Crystal record: Cu2CoHfSe4 (I-42m)

Cu2CoHfSe4 was modelled from Cu2CoSnSe4 (I-42m) by replacing Sn by Hf.

We optimised the atoms and lattice with plane-wave r2SCAN in VASP, keeping the symmetry. We then ran vdW-DF-cx (VASP) on the result. For comparison we relaxed it with PBEsol (Quantum ESPRESSO) and the machine-learned potential PET-OMat-S.

Computing times, on virtual CPUs of a shared Intel Xeon server
Method | k-points | One run
r2SCAN (VASP) | 9×9×9 | not given
PBEsol (Quantum ESPRESSO) | 9×9×9 | 6 min on 16 CPUs
vdW-DF-cx (VASP) | 9×9×9 | not given
PET-OMat-S | n/a | under 1 s on 1 CPU
One run is the wall time to compute the 8-atom cell from scratch, at fixed geometry with those k-points, plus any analysis of its bands, orbitals and charges, which differs between methods.

The density of states is a broadened average over interpolated bands, and can be 20% or more from the value at the Fermi level itself. The spins were started parallel, and another order may lie lower.

{"space_group": "I-42m (No. 121)", "abc_angstrom": [5.69, 5.69, 11.138], "angles": [90, 90, 90], "sites": [["Co", "2a", 0, 0, 0], ["Cu", "4d", 0, 0.5, 0.25], ["Se", "8i", 0.2414, 0.2414, 0.1296], ["Hf", "2b", 0, 0, 0.5]]}

Property | r2SCAN | PBEsol | PET-OMat-S | vdW-DF-cx
Band gap (eV) | 0.42 | 0.00 | n/a | 0.00
Formation energy (eV/atom) | −0.622 | −0.369 | −0.435 | n/a
Spin moment per atom (μB) | 0.38 | 0.37 | n/a | 0.37
Volume per atom (Å³) | 22.54 | 21.61 | 22.90 | n/a
Bulk modulus (GPa) | n/a | n/a | 66 | n/a
Density of states at E_F (states/eV per atom) | n/a | 0.39 | n/a | 0.35

In r2SCAN the valence edge is mainly Cu d, Se p and Co d; the conduction edge is mainly Co d. Local-orbital LDA in the program SIESTA disagrees on the density of states at E_F, giving 0.58 states/eV per atom.

At 0 K, PET-OMat-S finds no imaginary vibration in a supercell of 64 atoms.